Relaxed structures: La4SbP2Se

In La4SbP2Se, one P atom in 8 (site 1 of 2) was replaced by C or As. All runs used one cell of 32 atoms, in which the atoms and the lattice relaxed.

C substituting for P (site 1 of 2) in La4SbP2Se (P2/m), 1 in 8, relaxed in r2SCAN:
{"group": "C2/m", "cell": {"a": 15.047, "b": 17.38, "c": 8.789, "beta": 124.8}, "sites": [["C", "2d", 0, 0.5, 0.5], ["La", "4i", 0.2314, 0.5, 0.7192], ["La", "4i", 0.2456, 0, 0.7316], ["La", "8j", 0.006, 0.3839, 0.2821], ["La", "8j", 0.0076, 0.1257, 0.2653], ["La", "8j", 0.2472, 0.2495, 0.7328], ["P", "2c", 0, 0, 0.5], ["P", "4h", 0, 0.2505, 0.5], ["P", "8j", 0.2496, 0.3753, 0.5005], ["Sb", "8j", 0.2495, 0.1252, 0.9997], ["Se", "2a", 0, 0, 0], ["Se", "2b", 0, 0.5, 0], ["Se", "4g", 0, 0.2529, 0]]}

C substituting for P (site 1 of 2) in La4SbP2Se (P2/m), 1 in 8, relaxed in PBEsol:
{"group": "C2/m", "cell": {"a": 14.813, "b": 17.115, "c": 8.659, "beta": 124.73}, "sites": [["C", "2d", 0, 0.5, 0.5], ["La", "4i", 0.232, 0.5, 0.7193], ["La", "4i", 0.246, 0, 0.7317], ["La", "8j", 0.0062, 0.3836, 0.281], ["La", "8j", 0.008, 0.1258, 0.2649], ["La", "8j", 0.2473, 0.2495, 0.7323], ["P", "2c", 0, 0, 0.5], ["P", "4h", 0, 0.2504, 0.5], ["P", "8j", 0.2495, 0.3753, 0.5004], ["Sb", "8j", 0.2493, 0.1253, 0.9995], ["Se", "2a", 0, 0, 0], ["Se", "2b", 0, 0.5, 0], ["Se", "4g", 0, 0.2538, 0]]}

C substituting for P (site 1 of 2) in La4SbP2Se (P2/m), 1 in 8, relaxed in r2SCAN+D4:
{"group": "C2/m", "cell": {"a": 15.002, "b": 17.327, "c": 8.762, "beta": 124.8}, "sites": [["C", "2d", 0, 0.5, 0.5], ["La", "4i", 0.2315, 0.5, 0.7193], ["La", "4i", 0.2456, 0, 0.7317], ["La", "8j", 0.006, 0.3838, 0.2819], ["La", "8j", 0.0076, 0.1257, 0.2652], ["La", "8j", 0.2472, 0.2495, 0.7328], ["P", "2c", 0, 0, 0.5], ["P", "4h", 0, 0.2505, 0.5], ["P", "8j", 0.2496, 0.3753, 0.5005], ["Sb", "8j", 0.2494, 0.1252, 0.9997], ["Se", "2a", 0, 0, 0], ["Se", "2b", 0, 0.5, 0], ["Se", "4g", 0, 0.2532, 0]]}

C substituting for P (site 1 of 2) in La4SbP2Se (P2/m), 1 in 8, relaxed in HSE06:
{"group": "C2/m", "cell": {"a": 14.98, "b": 17.302, "c": 8.754, "beta": 124.78}, "sites": [["C", "2d", 0, 0.5, 0.5], ["La", "4i", 0.2315, 0.5, 0.7195], ["La", "4i", 0.2455, 0, 0.7316], ["La", "8j", 0.006, 0.3839, 0.2823], ["La", "8j", 0.0076, 0.1258, 0.2655], ["La", "8j", 0.2471, 0.2496, 0.7327], ["P", "2c", 0, 0, 0.5], ["P", "4h", 0, 0.2505, 0.5], ["P", "8j", 0.2496, 0.3753, 0.5004], ["Sb", "8j", 0.2495, 0.1252, 0.9996], ["Se", "2a", 0, 0, 0], ["Se", "2b", 0, 0.5, 0], ["Se", "4g", 0, 0.2529, 0]]}

As substituting for P (site 1 of 2) in La4SbP2Se (P2/m), 1 in 8, relaxed in r2SCAN:
{"group": "C2/m", "cell": {"a": 15.146, "b": 17.518, "c": 8.812, "beta": 124.93}, "sites": [["As", "2d", 0, 0.5, 0.5], ["La", "4i", 0.2454, 0, 0.7314], ["La", "4i", 0.2481, 0.5, 0.7338], ["La", "8j", 0.0071, 0.1248, 0.2685], ["La", "8j", 0.0074, 0.3733, 0.2653], ["La", "8j", 0.245, 0.2501, 0.7311], ["P", "2c", 0, 0, 0.5], ["P", "4h", 0, 0.2498, 0.5], ["P", "8j", 0.2499, 0.1251, 0.5001], ["Sb", "8j", 0.2499, 0.375, 0.0001], ["Se", "2a", 0, 0, 0], ["Se", "2b", 0, 0.5, 0], ["Se", "4g", 0, 0.2491, 0]]}

As substituting for P (site 1 of 2) in La4SbP2Se (P2/m), 1 in 8, relaxed in PBEsol:
{"group": "C2/m", "cell": {"a": 14.914, "b": 17.255, "c": 8.681, "beta": 124.9}, "sites": [["As", "2d", 0, 0.5, 0.5], ["La", "4i", 0.2458, 0, 0.7312], ["La", "4i", 0.2486, 0.5, 0.7337], ["La", "8j", 0.0074, 0.1247, 0.2679], ["La", "8j", 0.0077, 0.3732, 0.2645], ["La", "8j", 0.2454, 0.2501, 0.731], ["P", "2c", 0, 0, 0.5], ["P", "4h", 0, 0.2498, 0.5], ["P", "8j", 0.2498, 0.1251, 0.5001], ["Sb", "8j", 0.2499, 0.375, 0], ["Se", "2a", 0, 0, 0], ["Se", "2b", 0, 0.5, 0], ["Se", "4g", 0, 0.2489, 0]]}

As substituting for P (site 1 of 2) in La4SbP2Se (P2/m), 1 in 8, relaxed in r2SCAN+D4:
{"group": "C2/m", "cell": {"a": 15.1, "b": 17.465, "c": 8.785, "beta": 124.93}, "sites": [["As", "2d", 0, 0.5, 0.5], ["La", "4i", 0.2455, 0, 0.7314], ["La", "4i", 0.2482, 0.5, 0.7339], ["La", "8j", 0.0071, 0.1248, 0.2684], ["La", "8j", 0.0074, 0.3733, 0.2652], ["La", "8j", 0.2451, 0.2501, 0.7312], ["P", "2c", 0, 0, 0.5], ["P", "4h", 0, 0.2498, 0.5], ["P", "8j", 0.2499, 0.1251, 0.5001], ["Sb", "8j", 0.2499, 0.375, 0.0001], ["Se", "2a", 0, 0, 0], ["Se", "2b", 0, 0.5, 0], ["Se", "4g", 0, 0.249, 0]]}

As substituting for P (site 1 of 2) in La4SbP2Se (P2/m), 1 in 8, relaxed in HSE06:
{"group": "C2/m", "cell": {"a": 15.079, "b": 17.439, "c": 8.774, "beta": 124.91}, "sites": [["As", "2d", 0, 0.5, 0.5], ["La", "4i", 0.2453, 0, 0.7313], ["La", "4i", 0.2481, 0.5, 0.7338], ["La", "8j", 0.0071, 0.1247, 0.2687], ["La", "8j", 0.0074, 0.3732, 0.2653], ["La", "8j", 0.2449, 0.2501, 0.731], ["P", "2c", 0, 0, 0.5], ["P", "4h", 0, 0.2498, 0.5], ["P", "8j", 0.2498, 0.1251, 0.5001], ["Sb", "8j", 0.2499, 0.375, 0], ["Se", "2a", 0, 0, 0], ["Se", "2b", 0, 0.5, 0], ["Se", "4g", 0, 0.249, 0]]}
